Computed properties of Mg4SSeTe2 (Aem2)

Mg4SSeTe2 was derived from Cd4SSeTe2 (Pmm2; itself made from Cd2SeTe by substitution) by replacing Cd by Mg, then rearranging the S and Te atoms into a pattern of space group Aem2.

Structure relaxed by PBEsol in the program VASP. Also run on that structure: the hybrid PBE0@PBE (GPAW). Relaxed separately: the machine-learned potential PET-OMAD-S.

Computing times, on virtual CPUs of a shared server
Method | k-points | One run
PBEsol (VASP) | 4×4×3 | not given
r2SCAN+rVV10 (VASP) | 4×4×3 | not given
PBE0@PBE (GPAW) | 2×2×2 | 2.7 min on 4 CPUs
PET-OMAD-S | n/a | under 1 s on 1 CPU
One run is the wall time to compute the 16-atom cell from scratch, at fixed geometry with those k-points, plus any analysis of its bands, orbitals and charges, which differs between methods.

Spin-orbit coupling is left out of the properties listed below, though the crystal holds Te. The formation energy's elemental references include the S8 molecule.

The crystal is orthorhombic (Aem2). Its primitive cell in POSCAR format:
Mg4SSeTe2
1.0
-4.33 0 -6.0545
4.33 0 -6.0545
0 -8.68 0
Te Se Mg S
4 2 8 2
Direct
0.7512 0.2512 0
0.2512 0.7512 0
0.2504 0.2504 0.2589
0.7504 0.7504 0.7411
0.7492 0.2492 0.5
0.2492 0.7492 0.5
0.8607 0.8607 0.0224
0.3607 0.3607 0.9776
0.3998 0.8567 0.2654
0.8567 0.3998 0.2654
0.8819 0.8819 0.4787
0.3819 0.3819 0.5213
0.3567 0.8998 0.7346
0.8998 0.3567 0.7346
0.7501 0.7501 0.2606
0.2501 0.2501 0.7394

Method | Band gap (eV) | Formation energy (eV/atom) | Volume per atom (Å³) | Bulk modulus (GPa)
PBEsol | 2.08 | −1.050 | 28.44 | n/a
PBE0@PBE | 3.69 | n/a | n/a | n/a
PET-OMAD-S | n/a | −1.056 | 28.42 | 42

In PBEsol the gap is nearly direct in this ordered cell; the valence edge is mainly Te p.

At 0 K, PET-OMAD-S finds no imaginary vibration at the zone centre.